Crystal record: Pb3CaO4 (Cmmm)

This crystal was derived from Sr3CaO4 (Cmmm) by replacing Sr by Pb.

Structure relaxed by r2SCAN in the program VASP. Also run on that structure: the hybrid HSE06 (VASP). Relaxed separately: PBEsol (VASP).

Computing times, on virtual CPUs of a shared Intel Xeon server
Method | k-points | One run
r2SCAN (VASP) | 4×4×7 | 3.1 min on 1 CPU
PBEsol (VASP) | 4×4×7 | 82 s on 1 CPU
PBE0 (VASP) | 3×3×4 | 2.5 min on 16 CPUs
HSE06 (VASP) | 3×3×4 | 2.3 min on 16 CPUs
One run is the wall time to compute the 8-atom cell from scratch, at fixed geometry with those k-points, plus any analysis of its bands, orbitals and charges, which differs between methods.

A machine-learned potential finds that this structure, once disturbed, distorts and gains at least 46 meV per atom. Spin-orbit coupling is left out of the properties listed below, though the crystal holds Pb.

The crystal is orthorhombic (Cmmm). Its primitive cell in extended XYZ format, in Å:
8
Lattice="3.6396 -5.1228 0 3.6396 5.1228 0 0 0 3.6081" pbc="T T T"
O 1.958 0 1.804
O 5.321 0 1.804
O 3.64 -2.442 0
O 3.64 2.442 0
Ca 3.64 0 0
Pb 0 0 0
Pb 1.82 2.561 1.804
Pb 1.82 -2.561 1.804

Ca has 6 O at 2.44 to 2.47 Å; Pb has 6 O at 2.57 to 2.68 Å.

Property | r2SCAN | HSE06 | PBEsol
Band gap (eV) | 0.00 | 0.28 | 0.00
Formation energy (eV/atom) | −1.582 | n/a | −1.493
Volume per atom (Å³) | 16.82 | n/a | 16.46
Bulk modulus (GPa) | 102 | n/a | 103
Shear modulus (GPa) | 47 | n/a | 46
Debye temperature from elasticity (K) | 298 | n/a | 294

It has no band gap in r2SCAN. PBE0 typically makes a semiconductor's gap 0.5 eV too wide. The hybrid PBE0 in the program VASP disagrees on the band gap, giving 0.81 eV. TASK in the program GPAW has no result, as it didn't converge within the allowed steps. mTASK in the program VASP has no result, as it failed a test of convergence.

At 0 K, PBEsol finds it unstable, with imaginary vibration at the zone centre (down to 116i cm⁻¹).